Relaxed structures: GaAlN2

The Al and Ga atoms of GaAlN2 were arranged in different patterns on the sites that they share. All patterns used one cell of 16 atoms with 8 of these sites, and the atoms and the lattice relaxed.

GaAlN2 (R3m), R3m order with 38% unlike pairs, relaxed in r2SCAN:
{"group": "R3m", "cell": {"a": 3.135, "c": 61.452}, "sites": [["Al", "3a", 0, 0, 0.1256], ["Al", "3a", 0, 0, 0.2497], ["Al", "3a", 0, 0, 0.4998], ["Al", "3a", 0, 0, 0.9997], ["Ga", "3a", 0, 0, 0.3748], ["Ga", "3a", 0, 0, 0.6249], ["Ga", "3a", 0, 0, 0.7506], ["Ga", "3a", 0, 0, 0.8749], ["N", "3a", 0, 0, 0.0304], ["N", "3a", 0, 0, 0.1565], ["N", "3a", 0, 0, 0.2804], ["N", "3a", 0, 0, 0.4064], ["N", "3a", 0, 0, 0.5304], ["N", "3a", 0, 0, 0.6567], ["N", "3a", 0, 0, 0.7825], ["N", "3a", 0, 0, 0.9067]]}

GaAlN2 (R3m), R3m order with 38% unlike pairs, relaxed in PBEsol:
{"group": "R3m", "cell": {"a": 3.139, "c": 61.489}, "sites": [["Al", "3a", 0, 0, 0.1256], ["Al", "3a", 0, 0, 0.2497], ["Al", "3a", 0, 0, 0.4998], ["Al", "3a", 0, 0, 0.9997], ["Ga", "3a", 0, 0, 0.3748], ["Ga", "3a", 0, 0, 0.6249], ["Ga", "3a", 0, 0, 0.7506], ["Ga", "3a", 0, 0, 0.8749], ["N", "3a", 0, 0, 0.0304], ["N", "3a", 0, 0, 0.1565], ["N", "3a", 0, 0, 0.2804], ["N", "3a", 0, 0, 0.4064], ["N", "3a", 0, 0, 0.5305], ["N", "3a", 0, 0, 0.6567], ["N", "3a", 0, 0, 0.7825], ["N", "3a", 0, 0, 0.9067]]}

GaAlN2 (R3m), R3m order with 50% unlike pairs, relaxed in r2SCAN:
{"group": "R3m", "cell": {"a": 3.135, "c": 15.36}, "sites": [["Al", "3a", 0, 0, 0.0015], ["Ga", "3a", 0, 0, 0.5019], ["N", "3a", 0, 0, 0.1241], ["N", "3a", 0, 0, 0.6294]]}

GaAlN2 (R3m), R3m order with 50% unlike pairs, relaxed in PBEsol:
{"group": "R3m", "cell": {"a": 3.139, "c": 15.369}, "sites": [["Al", "3a", 0, 0, 0.0014], ["Ga", "3a", 0, 0, 0.5019], ["N", "3a", 0, 0, 0.1243], ["N", "3a", 0, 0, 0.6293]]}

GaAlN2 (R3m), R3m order with 25% unlike pairs, relaxed in r2SCAN:
{"group": "R3m", "cell": {"a": 3.135, "c": 61.464}, "sites": [["Al", "3a", 0, 0, 0.0006], ["Al", "3a", 0, 0, 0.3747], ["Al", "3a", 0, 0, 0.499], ["Al", "3a", 0, 0, 0.7489], ["Ga", "3a", 0, 0, 0.1239], ["Ga", "3a", 0, 0, 0.2498], ["Ga", "3a", 0, 0, 0.6256], ["Ga", "3a", 0, 0, 0.8739], ["N", "3a", 0, 0, 0.0921], ["N", "3a", 0, 0, 0.2181], ["N", "3a", 0, 0, 0.3439], ["N", "3a", 0, 0, 0.4683], ["N", "3a", 0, 0, 0.594], ["N", "3a", 0, 0, 0.7181], ["N", "3a", 0, 0, 0.842], ["N", "3a", 0, 0, 0.97]]}

GaAlN2 (R3m), R3m order with 25% unlike pairs, relaxed in PBEsol:
{"group": "R3m", "cell": {"a": 3.139, "c": 61.504}, "sites": [["Al", "3a", 0, 0, 0.251], ["Al", "3a", 0, 0, 0.501], ["Al", "3a", 0, 0, 0.6253], ["Al", "3a", 0, 0, 0.9994], ["Ga", "3a", 0, 0, 0.1261], ["Ga", "3a", 0, 0, 0.3744], ["Ga", "3a", 0, 0, 0.7502], ["Ga", "3a", 0, 0, 0.8761], ["N", "3a", 0, 0, 0.0301], ["N", "3a", 0, 0, 0.1579], ["N", "3a", 0, 0, 0.2819], ["N", "3a", 0, 0, 0.4061], ["N", "3a", 0, 0, 0.5317], ["N", "3a", 0, 0, 0.6561], ["N", "3a", 0, 0, 0.7818], ["N", "3a", 0, 0, 0.9079]]}

GaAlN2 (R3m), R3m order with 12% unlike pairs, relaxed in r2SCAN:
{"group": "R3m", "cell": {"a": 3.135, "c": 61.476}, "sites": [["Al", "3a", 0, 0, 0.0008], ["Al", "3a", 0, 0, 0.1233], ["Al", "3a", 0, 0, 0.3749], ["Al", "3a", 0, 0, 0.7491], ["Ga", "3a", 0, 0, 0.25], ["Ga", "3a", 0, 0, 0.4983], ["Ga", "3a", 0, 0, 0.6258], ["Ga", "3a", 0, 0, 0.8742], ["N", "3a", 0, 0, 0.0925], ["N", "3a", 0, 0, 0.2184], ["N", "3a", 0, 0, 0.3441], ["N", "3a", 0, 0, 0.4664], ["N", "3a", 0, 0, 0.5942], ["N", "3a", 0, 0, 0.7183], ["N", "3a", 0, 0, 0.8425], ["N", "3a", 0, 0, 0.9702]]}

GaAlN2 (R3m), R3m order with 12% unlike pairs, relaxed in PBEsol:
{"group": "R3m", "cell": {"a": 3.138, "c": 61.518}, "sites": [["Al", "3a", 0, 0, 0.0008], ["Al", "3a", 0, 0, 0.1234], ["Al", "3a", 0, 0, 0.3749], ["Al", "3a", 0, 0, 0.7491], ["Ga", "3a", 0, 0, 0.25], ["Ga", "3a", 0, 0, 0.4983], ["Ga", "3a", 0, 0, 0.6258], ["Ga", "3a", 0, 0, 0.8742], ["N", "3a", 0, 0, 0.0925], ["N", "3a", 0, 0, 0.2184], ["N", "3a", 0, 0, 0.3441], ["N", "3a", 0, 0, 0.4665], ["N", "3a", 0, 0, 0.5942], ["N", "3a", 0, 0, 0.7183], ["N", "3a", 0, 0, 0.8426], ["N", "3a", 0, 0, 0.9701]]}
